Relaxed structures: Al3As2Sb

Films of Al3As2Sb were cut with (010) or (100) faces. Each has the bulk's composition, and bare surfaces. Indices refer to the conventional cell of the ordered crystal (Pmn21). On the cubic axes of the simpler crystal in which As and Sb aren't told apart, (010) is of the type {110} and (100) is of the type {110}. The in-plane lattice was held at the bulk's, and all atoms relaxed.

Al3As2Sb (Pmn21), relaxed in HSE06 (our DFT code):
{"group": "Pmn2_1", "cell": {"a": 4.133, "b": 12.436, "c": 5.819}, "sites": [["Al", "2a", 0, 0.2641, 0.0114], ["Al", "2a", 0, 0.5801, 0.0098], ["Al", "2a", 0, 0.9038, 0.9767], ["As", "2a", 0, 0.4214, 0.7519], ["As", "2a", 0, 0.7371, 0.7492], ["Sb", "2a", 0, 0.0893, 0.751]]}

Al3As2Sb (Pmn21), relaxed in LDA (CP2K):
{"group": "Pmn2_1", "cell": {"a": 4.096, "b": 12.318, "c": 5.76}, "sites": [["Al", "2a", 0, 0.2639, 0.0111], ["Al", "2a", 0, 0.5801, 0.0099], ["Al", "2a", 0, 0.9039, 0.9772], ["As", "2a", 0, 0.4214, 0.7518], ["As", "2a", 0, 0.7372, 0.7491], ["Sb", "2a", 0, 0.0891, 0.751]]}

The (010) surface of Al3As2Sb (Pmn21), 12.4 Å film, relaxed in HSE06 (our DFT code):
12
Lattice="5.8192 0 0 0 4.1327 0 0 0 23.2063" pbc="T T F"
Sb 4.457 0 6.19
Al 3.15 2.066 7.076
Al 5.741 0 8.545
As 1.333 2.066 8.684
As 4.285 0 10.575
Al 2.856 2.066 10.654
Al 5.766 0 12.552
As 1.375 2.066 12.632
As 4.243 0 14.523
Al 2.831 2.066 14.661
Al 0.241 0 16.131
Sb 1.547 2.066 17.017

The (010) surface of Al3As2Sb (Pmn21), 12.4 Å film, relaxed in PBEsol (our DFT code):
12
Lattice="5.8033 0 0 0 4.1279 0 0 0 23.2063" pbc="T T F"
Sb 4.455 0 6.188
Al 3.161 2.064 7.112
Al 5.717 0 8.547
As 1.32 2.064 8.694
As 4.266 0 10.572
Al 2.844 2.064 10.659
Al 5.746 0 12.547
As 1.364 2.064 12.634
As 4.222 0 14.512
Al 2.815 2.064 14.659
Al 0.259 0 16.094
Sb 1.553 2.064 17.019

The (010) surface of Al3As2Sb (Pmn21), 12.4 Å film, relaxed in r2SCAN (our DFT code):
12
Lattice="5.8178 0 0 0 4.1329 0 0 0 23.2063" pbc="T T F"
Sb 4.457 0 6.19
Al 3.143 2.066 7.065
Al 5.741 0 8.551
As 1.336 2.066 8.681
As 4.284 0 10.578
Al 2.857 2.066 10.653
Al 5.766 0 12.554
As 1.375 2.066 12.628
As 4.244 0 14.525
Al 2.832 2.066 14.655
Al 0.234 0 16.142
Sb 1.548 2.066 17.016

The (010) surface of Al3As2Sb (Pmn21), 12.4 Å film, relaxed in LDA (CP2K):
12
Lattice="5.7596 0 0 0 4.0957 0 0 0 23.2063" pbc="T T F"
Sb 4.421 0 6.237
Al 3.122 2.048 7.115
Al 5.677 0 8.573
As 1.315 2.048 8.711
As 4.238 0 10.584
Al 2.825 2.048 10.662
Al 5.705 0 12.544
As 1.358 2.048 12.623
As 4.195 0 14.496
Al 2.797 2.048 14.634
Al 0.242 0 16.091
Sb 1.541 2.048 16.969

The (100) surface of Al3As2Sb (Pmn21), 12.4 Å film, relaxed in HSE06 (our DFT code):
36
Lattice="12.4362 0 0 0 5.8192 0 0 0 23.32" pbc="T T F"
Sb 11.315 1.373 6.017
As 3.277 1.379 6.347
As 7.199 1.411 6.426
Al 1.16 2.445 6.881
Al 9.209 2.618 7.039
Al 5.213 2.617 7.11
Al 11.248 0.038 8.338
Al 7.227 0.144 8.535
Al 3.266 0.177 8.497
Sb 1.082 4.481 8.507
As 9.216 4.476 8.618
As 5.228 4.495 8.661
Sb 11.335 1.517 10.547
As 3.241 1.54 10.592
As 7.212 1.56 10.61
Al 1.173 2.889 10.639
Al 5.213 3.045 10.688
Al 9.185 3.074 10.678
Al 7.223 0.135 12.632
Al 3.251 0.164 12.642
As 9.195 4.45 12.728
As 5.224 4.47 12.71
Al 11.263 5.798 12.68
Sb 1.101 4.427 12.773
As 3.22 1.567 14.702
As 7.208 1.585 14.659
Sb 11.354 1.572 14.813
Al 5.209 3.054 14.785
Al 9.17 3.087 14.823
Al 1.188 2.947 14.982
Al 7.223 5.527 16.21
Al 3.227 5.527 16.281
Al 11.276 5.355 16.439
As 5.237 4.321 16.894
As 9.159 4.288 16.973
Sb 1.121 4.283 17.303

The (100) surface of Al3As2Sb (Pmn21), 12.4 Å film, relaxed in PBEsol (our DFT code):
36
Lattice="12.4238 0 0 0 5.8033 0 0 0 23.32" pbc="T T F"
Sb 11.304 1.365 6.015
As 3.278 1.366 6.337
As 7.194 1.394 6.418
Al 1.159 2.417 6.919
Al 5.211 2.594 7.138
Al 9.201 2.591 7.073
Al 11.228 0.046 8.337
Al 3.268 0.186 8.494
Al 7.219 0.151 8.536
Sb 1.078 4.484 8.512
As 9.203 4.468 8.632
As 5.224 4.488 8.668
Sb 11.323 1.519 10.546
As 3.245 1.542 10.584
As 7.204 1.56 10.606
Al 1.176 2.884 10.639
Al 5.211 3.044 10.691
Al 9.174 3.072 10.688
Al 7.213 0.142 12.629
Al 3.25 0.17 12.632
As 9.179 4.443 12.736
As 5.219 4.462 12.714
Al 11.248 5.785 12.681
Sb 1.101 4.421 12.774
As 3.221 1.567 14.688
As 7.2 1.587 14.652
Sb 11.346 1.582 14.808
Al 5.204 3.053 14.784
Al 9.156 3.088 14.826
Al 1.196 2.948 14.983
Al 3.222 5.493 16.247
Al 7.213 5.496 16.182
Al 11.265 5.319 16.401
As 5.23 4.295 16.902
As 9.146 4.268 16.983
Sb 1.12 4.267 17.305

The (100) surface of Al3As2Sb (Pmn21), 12.4 Å film, relaxed in r2SCAN (our DFT code):
36
Lattice="12.4399 0 0 0 5.8178 0 0 0 23.32" pbc="T T F"
Sb 11.318 1.371 6.013
As 3.28 1.38 6.352
As 7.201 1.413 6.435
Al 1.163 2.448 6.864
Al 9.21 2.623 7.025
Al 5.215 2.621 7.099
Al 11.248 0.037 8.34
Al 7.229 0.142 8.539
Al 3.27 0.176 8.5
Sb 1.083 4.479 8.498
As 9.216 4.473 8.613
As 5.231 4.491 8.657
As 3.245 1.539 10.595
Sb 11.338 1.518 10.551
As 7.214 1.559 10.614
Al 1.177 2.885 10.635
Al 5.216 3.043 10.685
Al 9.185 3.074 10.676
Al 7.224 0.134 12.635
Al 3.255 0.165 12.644
As 9.194 4.448 12.725
As 5.226 4.468 12.706
Al 11.262 5.794 12.685
Sb 1.102 4.427 12.769
As 3.224 1.564 14.707
As 7.209 1.582 14.663
Sb 11.357 1.57 14.822
Al 5.211 3.051 14.781
Al 9.17 3.085 14.82
Al 1.192 2.946 14.979
Al 7.225 5.53 16.221
Al 3.23 5.532 16.295
Al 11.277 5.357 16.456
As 5.239 4.322 16.885
As 9.16 4.288 16.967
Sb 1.122 4.28 17.307

The (100) surface of Al3As2Sb (Pmn21), 12.4 Å film, relaxed in LDA (CP2K):
36
Lattice="12.3176 0 0 0 5.7596 0 0 0 23.32" pbc="T T F"
Sb 11.208 1.35 6.073
As 3.249 1.35 6.379
As 7.131 1.38 6.458
Al 1.152 2.421 6.924
Al 5.165 2.588 7.149
Al 9.119 2.588 7.081
Al 11.142 0.041 8.374
Al 3.233 0.181 8.52
Sb 1.072 4.44 8.535
Al 7.159 0.148 8.562
As 9.127 4.433 8.65
As 5.178 4.453 8.687
As 3.212 1.527 10.596
As 7.143 1.547 10.617
Sb 11.228 1.504 10.56
Al 1.161 2.862 10.647
Al 5.164 3.019 10.696
Al 9.1 3.044 10.691
Al 7.154 0.139 12.624
Al 3.218 0.165 12.629
As 5.174 4.427 12.703
As 9.106 4.407 12.724
Al 11.157 5.742 12.673
Sb 1.09 4.384 12.76
As 7.139 1.574 14.633
As 3.19 1.553 14.67
Sb 11.246 1.56 14.785
Al 5.159 3.028 14.758
Al 9.084 3.06 14.8
Al 1.176 2.921 14.946
Al 3.199 5.468 16.239
Al 7.153 5.467 16.171
Al 11.166 5.3 16.396
As 9.069 4.23 16.941
As 5.187 4.26 16.862
Sb 1.109 4.23 17.247
